Relaxed structures from a DFT study of Ge on S's site in MoS2 (R3m)

They can include metastable forms and reference structures, such as a clean host or a free molecule. Learned potentials proposed many of the starting structures, and made any amorphous part.

A periodic cell (GeMo16S31, charge -2), relaxed in r2SCAN+rVV10:
48
Lattice="6.3508 -3.6667 -6.1949 0 7.3333 -6.1949 6.3508 3.6667 6.1949" pbc="T T T"
Mo 6.352 3.662 -12.381
Ge 6.355 3.677 -8.068
S 4.774 0.932 -7.748
S 7.93 0.933 -7.748
S 3.198 3.665 -7.746
S 9.506 3.665 -7.745
S 1.593 6.412 -7.739
S 4.777 6.402 -7.746
S 7.927 6.402 -7.745
S 11.11 6.412 -7.739
Mo 6.352 1.82 -6.174
Mo 4.753 4.591 -6.173
Mo 7.952 4.591 -6.171
S 6.352 3.665 -4.663
S 6.352 -1.84 -4.637
S 4.746 0.913 -4.637
S 7.958 0.912 -4.636
S 3.166 3.647 -4.639
S 9.539 3.647 -4.638
S 1.589 6.414 -4.633
S 4.772 6.433 -4.634
S 7.931 6.433 -4.633
S 11.114 6.414 -4.632
S 3.179 1.832 -1.556
S 6.352 1.834 -1.565
S 9.525 1.832 -1.555
S 4.767 4.582 -1.564
S 7.936 4.581 -1.564
S 6.351 7.329 -1.554
S 0.001 1.833 -1.547
Mo 3.181 0.005 0.003
Mo 6.352 0.016 -0.004
Mo 9.523 0.006 0.004
Mo 1.594 2.749 0
Mo 11.109 2.749 0
Mo 4.771 2.753 -0.008
Mo 7.934 2.753 -0.007
Mo 3.187 5.489 -0.005
Mo 6.352 5.493 -0.005
Mo 9.517 5.489 -0.006
Mo 4.767 8.242 0.004
Mo 7.938 8.242 0.003
S 3.186 1.838 1.554
S 6.352 1.841 1.555
S 9.518 1.839 1.555
S 4.769 4.578 1.55
S 7.935 4.578 1.55
S 6.353 7.325 1.556

A periodic cell (GeMo16S31), relaxed in r2SCAN+rVV10:
48
Lattice="6.3508 -3.6667 -6.1949 0 7.3333 -6.1949 6.3508 3.6667 6.1949" pbc="T T T"
Ge 6.372 3.753 -8.217
S 4.762 6.343 -7.762
S 7.946 6.351 -7.762
S 4.777 0.996 -7.728
S 7.915 1.008 -7.729
Mo 3.167 1.852 -6.175
Mo 9.536 1.856 -6.18
Mo 4.713 4.512 -6.194
Mo 7.994 4.524 -6.19
Mo 6.353 7.303 -6.239
Mo 6.341 1.87 -6.126
S 6.353 -1.819 -4.674
S 1.584 6.436 -4.658
S 4.763 6.403 -4.678
S 7.939 6.41 -4.673
S 11.121 6.435 -4.654
S 4.761 0.907 -4.617
S 7.939 0.912 -4.624
S 3.157 3.667 -4.608
S 6.352 3.694 -4.65
S 9.55 3.664 -4.609
S 3.175 1.843 -1.581
S 6.352 1.827 -1.574
S 9.525 1.842 -1.575
S 4.76 4.593 -1.551
S 3.203 7.314 -1.57
S 6.352 7.322 -1.55
S 9.504 7.306 -1.571
S 7.943 4.592 -1.547
Mo 3.174 0 -0.033
Mo 9.53 0.001 -0.027
Mo 4.764 2.742 -0.018
Mo 7.937 2.741 -0.014
Mo 1.588 2.772 -0.03
Mo 11.111 2.769 -0.023
Mo 6.351 5.494 0.006
Mo 4.775 8.246 0.005
Mo 7.931 8.244 0.003
S 3.168 1.829 1.526
S 6.348 1.8 1.517
S 9.531 1.828 1.533
S 4.766 4.563 1.556
S 7.932 4.563 1.559
S 6.353 7.328 1.564
S 4.768 2.741 4.631
S 7.934 2.74 4.629
S 6.349 5.516 4.621
Mo 6.352 3.675 6.168

A periodic cell (GeMo16S31, atomic moments summing to 1.6 μB), relaxed in r2SCAN+rVV10:
48
Lattice="6.3508 -3.6667 -6.1949 0 7.3333 -6.1949 6.3508 3.6667 6.1949" pbc="T T T"
Ge 6.377 3.729 -8.061
S 7.931 0.936 -7.755
S 4.766 6.399 -7.765
Mo 6.327 1.811 -6.204
Mo 4.715 4.562 -6.212
Mo 7.988 4.589 -6.223
S 7.936 0.921 -4.656
S 6.355 3.669 -4.722
S 4.77 6.412 -4.664
S 7.933 6.422 -4.659
S 6.356 -1.84 -4.648
S 4.758 0.911 -4.639
S 3.166 3.655 -4.632
S 9.534 3.655 -4.645
S 1.584 6.427 -4.643
S 11.128 6.427 -4.637
S 7.953 -0.909 -1.578
S 3.179 1.834 -1.568
S 6.353 1.839 -1.567
S 9.524 1.835 -1.559
S 4.77 4.585 -1.565
S 7.934 4.584 -1.558
S 11.099 4.589 -1.565
S 3.207 7.333 -1.577
S 9.503 7.318 -1.574
S 4.766 10.079 -1.55
S 7.938 10.074 -1.553
S 6.352 7.328 -1.549
Mo 3.179 0.001 -0.013
Mo 6.357 -0.002 -0.028
Mo 9.53 0.005 -0.003
Mo 4.763 2.75 -0.013
Mo 7.936 2.749 -0.006
Mo 11.109 2.75 -0.007
Mo 1.593 2.752 -0.015
Mo 3.184 5.509 -0.018
Mo 6.349 5.496 0.001
Mo 9.519 5.503 -0.005
Mo 4.775 8.246 0.008
Mo 7.932 8.241 0.007
S 3.178 1.834 1.542
S 6.347 1.824 1.534
S 4.753 4.578 1.545
S 9.524 1.836 1.552
S 7.938 4.578 1.553
S 6.351 7.325 1.562
S 6.349 5.5 4.637
Mo 6.353 3.667 6.186

A periodic cell (GeMo16S31, charge +2), relaxed in r2SCAN+rVV10:
48
Lattice="6.3508 -3.6667 -6.1949 0 7.3333 -6.1949 6.3508 3.6667 6.1949" pbc="T T T"
Ge 6.376 3.658 -8.647
S 4.799 1.005 -7.721
S 7.904 1.006 -7.722
S 3.244 3.658 -7.726
S 9.457 3.656 -7.727
S 4.815 6.342 -7.739
S 7.886 6.342 -7.739
Mo 3.205 1.857 -6.163
Mo 9.497 1.856 -6.163
Mo 6.351 7.29 -6.184
Mo 6.352 1.861 -6.109
Mo 4.807 4.565 -6.125
Mo 7.892 4.562 -6.126
S 6.352 -1.835 -4.69
S 1.585 6.427 -4.685
S 11.119 6.427 -4.682
S 4.774 0.888 -4.608
S 7.929 0.887 -4.609
S 3.181 3.69 -4.601
S 6.35 3.665 -4.559
S 9.519 3.69 -4.603
S 4.738 6.412 -4.622
S 7.962 6.411 -4.623
S 3.186 1.843 -1.581
S 9.516 1.842 -1.579
S 6.351 7.323 -1.561
S 6.352 1.814 -1.547
S 4.744 4.604 -1.54
S 7.959 4.604 -1.539
Mo 3.188 -0.003 -0.039
Mo 9.516 -0.004 -0.037
Mo 1.589 2.757 -0.037
Mo 4.76 2.751 -0.009
Mo 7.942 2.751 -0.009
Mo 11.113 2.757 -0.035
Mo 6.351 5.506 0.004
Mo 4.754 8.244 -0.013
Mo 7.948 8.242 -0.012
S 3.167 1.826 1.527
S 6.351 1.829 1.538
S 9.535 1.826 1.529
S 6.351 7.338 1.55
S 4.76 4.579 1.557
S 7.942 4.58 1.557
S 4.754 2.738 4.611
S 7.948 2.737 4.612
S 6.35 5.509 4.604
Mo 6.351 3.668 6.139

A periodic cell (GeMo16S31, charge -1, atomic moments summing to 0.7 μB), relaxed in r2SCAN+rVV10:
48
Lattice="6.3508 -3.6667 -6.1949 0 7.3333 -6.1949 6.3508 3.6667 6.1949" pbc="T T T"
Ge 6.353 3.668 -7.958
S 1.589 6.412 -7.74
Mo 6.353 1.788 -6.209
Mo 4.721 4.607 -6.212
Mo 7.983 4.607 -6.211
Mo 0.001 7.332 -6.191
S 6.352 3.669 -4.727
S 6.353 -1.84 -4.636
S 4.748 0.915 -4.649
S 7.958 0.915 -4.649
S 3.17 3.649 -4.65
S 9.535 3.649 -4.65
S 1.586 6.42 -4.634
S 4.773 6.433 -4.649
S 7.931 6.433 -4.648
S 11.12 6.42 -4.632
S 4.761 -0.902 -1.571
S 7.945 -0.902 -1.569
S 3.18 1.834 -1.559
S 6.353 1.843 -1.57
S 9.525 1.834 -1.558
S 1.596 4.572 -1.571
S 4.774 4.579 -1.569
S 7.931 4.579 -1.568
S 11.109 4.572 -1.57
S 3.191 7.333 -1.568
S 6.352 7.331 -1.553
S 9.515 7.332 -1.568
S 0.001 1.832 -1.547
S 4.764 10.079 -1.544
Mo 3.179 0.009 0.001
Mo 6.352 0.015 -0.02
Mo 9.525 0.009 0.003
Mo 1.598 2.747 -0.001
Mo 11.107 2.746 0.001
Mo 4.769 2.752 -0.009
Mo 7.936 2.752 -0.008
Mo 3.188 5.49 -0.02
Mo 6.352 5.494 -0.006
Mo 9.517 5.49 -0.019
Mo 4.772 8.243 0.006
Mo 7.933 8.243 0.006
S 6.352 1.834 1.547
S 4.764 4.581 1.546
S 7.941 4.581 1.547
S 3.186 1.838 1.554
S 9.519 1.839 1.556
S 6.353 7.323 1.557

A periodic cell (GeMo16S31, charge +1, atomic moments summing to 0.8 μB), relaxed in r2SCAN+rVV10:
48
Lattice="6.3508 -3.6667 -6.1949 0 7.3333 -6.1949 6.3508 3.6667 6.1949" pbc="T T T"
Ge 6.376 3.807 -8.404
S 4.802 6.333 -7.753
S 7.909 6.342 -7.753
S 4.785 1 -7.739
S 7.909 1.008 -7.738
S 3.201 3.652 -7.747
S 9.504 3.659 -7.746
Mo 3.189 1.854 -6.177
Mo 9.514 1.857 -6.181
Mo 6.353 7.299 -6.211
Mo 6.343 1.869 -6.137
Mo 4.763 4.537 -6.149
Mo 7.945 4.549 -6.147
S 6.354 -1.823 -4.704
S 1.585 6.433 -4.68
S 11.123 6.434 -4.675
S 4.774 0.894 -4.628
S 7.927 0.897 -4.634
S 3.165 3.676 -4.606
S 6.353 3.672 -4.605
S 9.541 3.675 -4.607
S 4.749 6.413 -4.65
S 7.954 6.419 -4.645
S 3.185 1.838 -1.593
S 6.352 1.817 -1.566
S 9.518 1.837 -1.588
S 4.752 4.601 -1.553
S 7.951 4.6 -1.551
S 6.351 7.324 -1.562
Mo 1.588 2.764 -0.053
Mo 3.183 -0.006 -0.046
Mo 9.524 -0.004 -0.04
Mo 4.762 2.747 -0.024
Mo 7.94 2.746 -0.021
Mo 11.114 2.763 -0.048
Mo 6.351 5.502 -0.001
Mo 4.767 8.245 -0.007
Mo 7.939 8.242 -0.009
S 3.163 1.826 1.512
S 6.349 1.822 1.521
S 9.538 1.828 1.518
S 4.76 4.571 1.546
S 7.939 4.571 1.549
S 6.353 7.334 1.554
S 4.761 2.736 4.614
S 7.943 2.734 4.612
S 6.35 5.509 4.594
Mo 6.352 3.672 6.142

A periodic cell (GeMo16S31, charge +1, atomic moments summing to 2.4 μB), relaxed in r2SCAN+rVV10:
48
Lattice="6.3508 -3.6667 -6.1949 0 7.3333 -6.1949 6.3508 3.6667 6.1949" pbc="T T T"
Ge 6.35 3.659 -8.221
S 4.768 0.933 -7.757
S 7.935 0.933 -7.758
S 3.19 3.664 -7.755
S 9.514 3.664 -7.756
S 4.778 6.406 -7.755
S 7.925 6.406 -7.755
Mo 3.186 1.839 -6.203
Mo 6.352 1.823 -6.195
Mo 9.517 1.839 -6.203
Mo 4.766 4.586 -6.194
Mo 7.936 4.585 -6.195
Mo 6.351 7.318 -6.198
S 6.352 -1.845 -4.657
S 6.351 3.662 -4.676
S 1.576 6.427 -4.654
S 11.128 6.427 -4.654
S 4.766 0.913 -4.642
S 7.936 0.912 -4.643
S 3.184 3.67 -4.639
S 9.518 3.67 -4.64
S 4.758 6.414 -4.641
S 7.944 6.413 -4.642
S 3.183 1.837 -1.562
S 6.352 1.831 -1.551
S 9.521 1.837 -1.561
S 4.763 4.587 -1.557
S 7.941 4.587 -1.557
S 6.352 7.329 -1.555
Mo 3.18 0.001 -0.008
Mo 9.523 0 -0.008
Mo 1.589 2.749 -0.014
Mo 11.113 2.749 -0.013
Mo 4.763 2.751 -0.003
Mo 7.94 2.752 -0.003
Mo 6.351 5.5 -0.004
Mo 4.763 8.245 -0.002
Mo 7.94 8.245 -0.002
S 3.172 1.835 1.546
S 6.351 1.832 1.543
S 9.53 1.835 1.547
S 4.755 4.588 1.547
S 7.947 4.588 1.548
S 6.352 7.332 1.55
S 4.759 2.744 4.634
S 7.944 2.744 4.634
S 6.351 5.502 4.629
Mo 6.351 3.666 6.174

A periodic cell (GeMo16S31, charge -2), relaxed in r2SCAN+rVV10:
48
Lattice="6.3508 -3.6667 -6.1949 0 7.3333 -6.1949 6.3508 3.6667 6.1949" pbc="T T T"
S 6.353 3.667 -7.719
Mo 6.352 1.817 -6.215
Mo 4.754 4.591 -6.211
Mo 7.952 4.591 -6.21
S 6.353 -1.83 -4.654
S 1.597 6.411 -4.652
S 11.109 6.412 -4.652
S 4.772 0.93 -4.643
S 7.933 0.931 -4.644
S 3.198 3.663 -4.642
S 9.507 3.662 -4.642
S 4.778 6.407 -4.641
S 7.927 6.407 -4.641
Ge 6.35 3.662 -4.316
S 1.595 -0.92 -1.554
S 4.777 -0.905 -1.56
S 7.929 -0.905 -1.559
S 3.18 1.833 -1.567
S 6.353 1.832 -1.583
S 9.526 1.833 -1.567
S 1.604 4.582 -1.564
S 4.763 4.583 -1.58
S 7.942 4.583 -1.581
S 11.101 4.582 -1.564
S 3.182 7.316 -1.555
S 6.353 7.337 -1.566
S 9.523 7.316 -1.557
Mo 3.186 0.005 -0.007
Mo 6.353 0.016 0.004
Mo 9.52 0.005 -0.007
Mo 1.598 2.752 -0.008
Mo 4.775 2.754 -0.025
Mo 7.931 2.754 -0.025
Mo 11.108 2.752 -0.009
Mo 3.185 5.491 0.003
Mo 6.353 5.491 -0.026
Mo 9.522 5.491 0.002
Mo 4.765 8.24 -0.008
Mo 7.941 8.24 -0.009
S 3.19 1.839 1.544
S 6.353 1.846 1.545
S 9.516 1.839 1.544
S 4.777 4.577 1.541
S 7.93 4.578 1.54
S 6.353 7.318 1.543
S 4.76 2.747 4.641
S 6.353 5.5 4.64
Mo 6.353 3.664 6.188

A periodic cell (GeMo16S31), relaxed in r2SCAN+rVV10:
48
Lattice="6.3508 -3.6667 -6.1949 0 7.3333 -6.1949 6.3508 3.6667 6.1949" pbc="T T T"
S 6.35 3.676 -7.633
Mo 6.35 1.77 -6.182
Mo 4.704 4.608 -6.148
Mo 7.997 4.608 -6.149
S 6.35 -1.831 -4.66
S 1.583 6.416 -4.651
S 11.118 6.416 -4.65
S 4.735 0.896 -4.644
S 7.967 0.896 -4.644
S 3.134 3.651 -4.631
S 9.567 3.651 -4.631
S 4.755 6.457 -4.621
S 7.946 6.456 -4.622
Ge 6.352 3.669 -4.48
S 3.177 1.827 -1.574
S 6.351 1.839 -1.576
S 9.524 1.827 -1.574
S 1.598 4.577 -1.559
S 4.78 4.567 -1.588
S 7.922 4.567 -1.587
S 11.104 4.577 -1.559
S 3.177 7.333 -1.552
S 6.351 7.341 -1.572
S 9.525 7.334 -1.551
S 4.766 -0.912 -1.54
S 7.935 -0.912 -1.54
Mo 3.176 0.011 -0.003
Mo 6.351 0.017 0.007
Mo 9.525 0.01 -0.004
Mo 1.599 2.743 -0.017
Mo 11.102 2.742 -0.017
Mo 4.768 2.75 -0.027
Mo 7.933 2.75 -0.027
Mo 3.19 5.491 -0.017
Mo 6.35 5.496 -0.031
Mo 9.511 5.491 -0.016
Mo 4.772 8.246 -0.012
Mo 7.929 8.246 -0.012
S 3.185 1.845 1.543
S 9.517 1.844 1.543
S 6.351 1.857 1.543
S 4.779 4.579 1.531
S 7.923 4.579 1.531
S 6.351 7.327 1.537
S 4.76 2.753 4.634
S 7.942 2.753 4.635
S 6.351 5.498 4.628
Mo 6.351 3.666 6.185

A periodic cell (GeMo16S31, atomic moments summing to 1.6 μB), relaxed in r2SCAN+rVV10:
48
Lattice="6.3508 -3.6667 -6.1949 0 7.3333 -6.1949 6.3508 3.6667 6.1949" pbc="T T T"
S 6.351 3.67 -7.695
Mo 4.76 -0.915 -6.194
Mo 6.359 1.816 -6.209
Mo 4.713 4.576 -6.197
Mo 7.993 4.568 -6.202
Mo 6.351 7.328 -6.187
S 4.765 0.941 -4.653
S 7.946 0.938 -4.651
S 1.586 6.41 -4.652
S 11.119 6.409 -4.652
S 6.353 -1.834 -4.645
S 3.155 3.657 -4.64
S 9.549 3.654 -4.641
S 4.762 6.403 -4.637
S 7.94 6.396 -4.641
Ge 6.35 3.741 -4.352
S 4.767 -0.911 -1.553
S 7.937 -0.913 -1.552
S 3.174 1.83 -1.56
S 6.353 1.826 -1.557
S 9.532 1.829 -1.558
S 1.589 4.575 -1.569
S 4.772 4.572 -1.578
S 7.936 4.572 -1.576
S 11.12 4.577 -1.566
S 3.196 7.325 -1.582
S 6.353 7.333 -1.577
S 9.512 7.326 -1.578
S 0.002 1.838 -1.55
Mo 0.001 0 -0.003
Mo 3.176 0.002 -0.002
Mo 9.528 0.001 -0.001
Mo 4.766 2.748 -0.014
Mo 7.94 2.748 -0.013
Mo 1.595 2.752 0
Mo 3.182 5.506 -0.019
Mo 6.353 5.495 -0.028
Mo 9.524 5.508 -0.016
Mo 4.774 8.242 -0.019
Mo 7.931 8.243 -0.018
S 6.353 1.837 1.544
S 4.768 4.585 1.535
S 7.938 4.586 1.536
S 6.353 7.323 1.536
S 3.183 1.835 1.551
S 9.522 1.834 1.552
S 4.765 2.753 4.636
S 7.94 2.753 4.635

A periodic cell (GeMo16S31, charge +2), relaxed in r2SCAN+rVV10:
48
Lattice="6.3508 -3.6667 -6.1949 0 7.3333 -6.1949 6.3508 3.6667 6.1949" pbc="T T T"
Mo 6.35 3.661 -12.336
S 6.349 3.662 -7.846
S 6.351 -1.845 -7.704
S 1.582 6.424 -7.705
S 11.117 6.422 -7.705
Mo 6.355 1.852 -6.296
Mo 4.822 4.57 -6.273
Mo 7.877 4.565 -6.276
Mo 4.772 -0.911 -6.155
Mo 7.93 -0.912 -6.155
Mo 3.218 1.862 -6.222
Mo 9.488 1.857 -6.222
Mo 1.606 4.579 -6.178
Mo 11.094 4.578 -6.177
Mo 3.184 7.319 -6.152
Mo 6.35 7.292 -6.199
Mo 9.516 7.319 -6.153
S 4.809 1.016 -4.671
S 7.897 1.016 -4.669
S 3.261 3.658 -4.662
S 9.439 3.652 -4.661
S 6.35 -1.828 -4.601
S 4.825 6.344 -4.646
S 7.874 6.342 -4.647
S 1.596 6.401 -4.605
S 11.103 6.401 -4.604
Ge 6.39 3.729 -3.862
S 4.734 -0.916 -1.571
S 7.964 -0.916 -1.572
S 1.579 4.539 -1.59
S 11.125 4.541 -1.59
S 3.168 7.35 -1.589
S 9.534 7.354 -1.589
S 3.152 1.816 -1.517
S 6.35 1.832 -1.525
S 9.551 1.817 -1.517
S 4.752 4.574 -1.548
S 7.952 4.577 -1.547
S 6.35 7.355 -1.54
Mo 4.756 2.75 0.016
Mo 7.946 2.75 0.015
Mo 6.351 5.51 -0.005
S 4.742 4.61 1.539
S 7.963 4.611 1.538
S 3.183 1.841 1.583
S 6.352 1.818 1.553
S 9.519 1.841 1.582
S 6.351 7.325 1.562

A periodic cell (GeMo16S31, charge +2, atomic moments summing to 1.6 μB), relaxed in r2SCAN+rVV10:
48
Lattice="6.3508 -3.6667 -6.1949 0 7.3333 -6.1949 6.3508 3.6667 6.1949" pbc="T T T"
Mo 6.353 3.662 -12.369
S 6.353 3.68 -7.773
S 6.351 -1.84 -7.734
S 7.954 6.41 -7.748
Mo 6.358 1.857 -6.264
Mo 4.767 -0.915 -6.188
Mo 3.199 1.853 -6.238
Mo 7.94 4.548 -6.227
Mo 4.766 4.553 -6.227
Mo 3.179 7.323 -6.18
Mo 6.351 7.302 -6.192
Mo 9.527 7.321 -6.173
S 4.785 0.988 -4.679
S 7.928 0.981 -4.682
S 9.516 3.647 -4.66
S 3.189 3.651 -4.659
S 6.355 -1.826 -4.637
S 1.591 6.406 -4.635
S 4.791 6.369 -4.641
S 7.909 6.363 -4.641
S 11.119 6.405 -4.632
Ge 6.332 3.756 -4.058
S 4.756 -0.922 -1.557
S 3.161 1.812 -1.552
S 1.573 4.561 -1.589
S 4.769 4.565 -1.581
S 7.94 4.564 -1.578
S 11.134 4.561 -1.584
S 3.179 7.353 -1.595
S 6.354 7.351 -1.574
S 9.528 7.352 -1.593
S 1.586 -0.907 -1.544
S 11.118 -0.907 -1.541
S 6.356 1.818 -1.548
S 9.546 1.809 -1.545
Mo 4.765 2.744 -0.021
Mo 7.942 2.744 -0.017
Mo 1.588 2.75 0.002
Mo 3.158 5.519 -0.047
Mo 6.352 5.5 -0.042
Mo 4.765 8.245 -0.011
Mo 7.941 8.245 -0.012
S 3.185 1.844 1.55
S 6.351 1.833 1.537
S 4.756 4.597 1.511
S 7.949 4.599 1.514
S 6.354 7.321 1.531
S 9.521 1.844 1.556

A periodic cell (GeMo16S31, charge -1, atomic moments summing to 0.8 μB), relaxed in r2SCAN+rVV10:
48
Lattice="6.3508 -3.6667 -6.1949 0 7.3333 -6.1949 6.3508 3.6667 6.1949" pbc="T T T"
S 6.353 3.671 -7.675
Mo 6.353 1.789 -6.201
Mo 4.727 4.601 -6.181
Mo 7.978 4.601 -6.182
S 6.353 -1.83 -4.655
S 1.591 6.413 -4.65
S 4.754 0.912 -4.644
S 7.952 0.913 -4.644
S 3.165 3.655 -4.636
S 9.54 3.655 -4.636
S 4.767 6.432 -4.632
S 7.939 6.431 -4.632
S 11.115 6.413 -4.65
Ge 6.353 3.664 -4.419
S 1.593 -0.917 -1.557
S 4.771 -0.909 -1.552
S 7.935 -0.908 -1.552
S 3.178 1.83 -1.569
S 6.353 1.837 -1.581
S 9.527 1.829 -1.569
S 1.604 4.578 -1.563
S 4.773 4.575 -1.583
S 7.933 4.575 -1.583
S 11.102 4.578 -1.563
S 3.183 7.324 -1.555
S 6.353 7.338 -1.569
S 9.523 7.325 -1.555
Mo 3.181 0.007 -0.006
Mo 6.353 0.015 0.003
Mo 9.524 0.007 -0.006
Mo 1.599 2.748 -0.012
Mo 11.107 2.747 -0.012
Mo 4.772 2.751 -0.024
Mo 7.934 2.751 -0.024
Mo 3.189 5.491 -0.008
Mo 6.353 5.495 -0.026
Mo 9.517 5.491 -0.008
Mo 4.77 8.244 -0.01
Mo 7.935 8.243 -0.01
S 3.188 1.84 1.544
S 6.353 1.848 1.543
S 9.518 1.84 1.544
S 4.778 4.578 1.536
S 7.928 4.578 1.536
S 6.353 7.322 1.542
S 4.762 2.749 4.638
S 6.353 5.498 4.634
Mo 6.353 3.665 6.188

A periodic cell (GeMo16S31, charge +1, atomic moments summing to 2.4 μB), relaxed in r2SCAN+rVV10:
48
Lattice="6.3508 -3.6667 -6.1949 0 7.3333 -6.1949 6.3508 3.6667 6.1949" pbc="T T T"
Mo 6.352 3.665 -12.359
S 3.176 3.685 -7.754
S 6.352 -1.84 -7.724
S 4.779 0.905 -7.748
S 7.925 0.905 -7.748
S 6.352 3.67 -7.717
S 1.585 6.422 -7.725
S 11.119 6.422 -7.725
Mo 4.763 -0.92 -6.178
Mo 7.94 -0.92 -6.178
Mo 3.193 1.839 -6.206
Mo 6.351 1.835 -6.195
Mo 9.51 1.838 -6.206
Mo 1.589 4.582 -6.183
Mo 4.766 4.586 -6.198
Mo 7.939 4.587 -6.2
Mo 11.114 4.582 -6.183
Mo 3.177 7.332 -6.171
Mo 6.351 7.315 -6.188
Mo 9.526 7.332 -6.172
S 6.351 -1.833 -4.619
S 4.764 0.94 -4.637
S 7.938 0.94 -4.637
S 3.192 3.656 -4.637
S 9.511 3.657 -4.638
S 1.59 6.41 -4.618
S 4.781 6.401 -4.624
S 7.922 6.401 -4.625
S 11.113 6.41 -4.618
Ge 6.355 3.701 -4.159
S 7.951 -0.913 -1.551
S 4.77 4.574 -1.565
S 7.933 4.574 -1.565
S 3.177 7.35 -1.56
S 6.352 7.352 -1.55
S 4.752 -0.914 -1.55
S 3.163 1.821 -1.545
S 6.351 1.826 -1.549
S 9.54 1.821 -1.545
Mo 4.763 2.747 -0.008
Mo 7.94 2.747 -0.008
Mo 6.351 5.5 -0.017
S 6.351 1.832 1.546
S 4.761 4.587 1.537
S 7.942 4.587 1.537
S 3.185 1.841 1.566
S 9.518 1.841 1.566
S 6.352 7.32 1.557

A periodic cell (GeMo32S63, charge -2), relaxed in r2SCAN+rVV10:
96
Lattice="-12.7017 0 0 -6.3508 -11 0 -6.3508 -3.6667 12.3898" pbc="T T T"
Mo -9.525 -5.498 0.003
Mo -6.351 -5.499 -0.001
Mo -3.177 -5.499 0.004
Mo -6.352 -0.001 0.003
S -15.871 -9.163 1.547
S -12.702 -9.16 1.542
S -9.533 -9.163 1.547
S -14.284 -6.42 1.543
S -11.119 -6.42 1.542
S -12.702 -3.674 1.548
S -6.351 -9.166 1.554
S -7.938 -6.416 1.555
S -4.763 -6.417 1.555
S -9.526 -3.666 1.555
S -6.351 -3.667 1.554
S -3.176 -3.666 1.555
S -11.113 -0.917 1.554
S -7.939 -0.917 1.555
S -4.764 -0.917 1.555
S -1.589 -0.917 1.554
S -15.87 -11.011 4.647
S -12.702 -11.005 4.645
S -9.533 -11.009 4.647
S -17.47 -8.238 4.647
S -7.934 -8.239 4.646
S -15.881 -5.497 4.645
S -9.52 -5.496 4.645
S -6.351 -5.497 4.644
S -14.302 -2.751 4.646
S -11.101 -2.751 4.645
S -7.936 -2.751 4.644
S -4.765 -2.751 4.645
S -19.052 -10.999 4.684
S -14.293 -8.252 4.652
S -11.111 -8.252 4.653
S -12.701 -5.497 4.652
Mo -17.453 -10.076 6.194
Mo -14.284 -10.089 6.196
Mo -11.121 -10.089 6.196
Mo -7.951 -10.075 6.193
Mo -15.881 -7.324 6.196
Mo -12.703 -7.333 6.2
Mo -9.524 -7.324 6.197
Mo -6.353 -7.324 6.203
Mo -14.298 -4.585 6.196
Mo -11.105 -4.584 6.197
Mo -7.934 -4.58 6.199
Mo -4.769 -4.58 6.198
Mo -12.701 -1.846 6.193
Mo -9.519 -1.839 6.203
Mo -6.352 -1.839 6.198
Mo -3.183 -1.837 6.202
S -14.296 -8.254 7.749
S -11.109 -8.254 7.749
S -12.702 -5.493 7.748
S -15.892 -11.003 7.756
S -12.703 -11.009 7.757
S -9.511 -11.002 7.754
S -17.475 -8.261 7.756
S -7.929 -8.261 7.756
S -15.885 -5.496 7.756
S -9.519 -5.495 7.758
S -6.351 -5.497 7.755
S -7.936 -2.752 7.756
S -4.766 -2.752 7.754
S -14.283 -2.735 7.754
S -11.119 -2.736 7.756
Ge -19.053 -11 8.056
S -22.233 -12.837 10.826
S -19.053 -12.836 10.811
S -15.872 -12.836 10.826
S -12.701 -12.833 10.835
S -20.643 -10.082 10.811
S -17.461 -10.081 10.812
S -14.289 -10.081 10.831
S -11.114 -10.082 10.831
S -19.052 -7.328 10.826
S -15.875 -7.334 10.83
S -12.702 -7.334 10.832
S -9.527 -7.335 10.831
S -17.464 -4.583 10.834
S -14.288 -4.584 10.83
S -11.116 -4.584 10.831
S -7.939 -4.584 10.835
Mo -20.637 -11.914 12.367
Mo -17.469 -11.914 12.367
Mo -14.291 -11.914 12.386
Mo -11.113 -11.914 12.387
Mo -19.053 -9.171 12.367
Mo -17.464 -6.418 12.386
Mo -14.289 -6.417 12.388
Mo -11.114 -6.417 12.388
Mo -7.94 -6.419 12.386
Mo -15.875 -3.667 12.386
Mo -9.53 -3.667 12.386
Mo -6.351 -3.667 12.388
